Computed properties of CaOsO3 (I4/mcm)

CaOsO3 was modelled from CaRuO3 (I4/mcm; itself made from SrRuO3 by substitution) by replacing Ru by Os.

Method
PBE: plane-wave DFT (VASP), gave the structure
SevenNet-l3i5: machine-learned potential, relaxed for itself

Computing times, on virtual CPUs of a shared server
Method | k-points | One run
PBE (VASP) | 9×9×9 | 3.9 min on 1 CPU
r2SCAN+rVV10 (VASP) | 9×9×9 | 2.3 min on 8 CPUs
SevenNet-l3i5 | n/a | under 1 s on 1 CPU
One run is the wall time to compute the 10-atom cell from scratch, at fixed geometry with those k-points, plus any analysis of its bands, orbitals and charges, which differs between methods.

A machine-learned potential finds that this structure, once disturbed, distorts and gains at least 20 meV per atom. The density of states is a broadened average over interpolated bands, and can be 20% or more from the value at the Fermi level itself.

Structure
The crystal is tetragonal, I4/mcm (No. 140), with a = 5.616 Å, c = 7.643 Å. Its sites are O 8h (0.323, 0.177, 0), 4a (0, 0, 1/4); Ca 4b (0, 1/2, 1/4); Os 4c (0, 0, 0).

Stability
At 0 K, SevenNet-l3i5 finds it unstable, with imaginary vibration at the zone centre (down to 140i cm⁻¹).

Properties
Method | Formation energy (eV/atom) | Volume per atom (Å³) | Density of states at E_F (states/eV per atom)
PBE | −1.689 | 12.05 | 0.56
SevenNet-l3i5 | −1.688 | 11.91 | n/a

It has no band gap in PBE, and the states at the Fermi level are mainly Os d and O p. Local-orbital LDA in the program SIESTA disagrees on the formation energy, giving −2.215 eV/atom.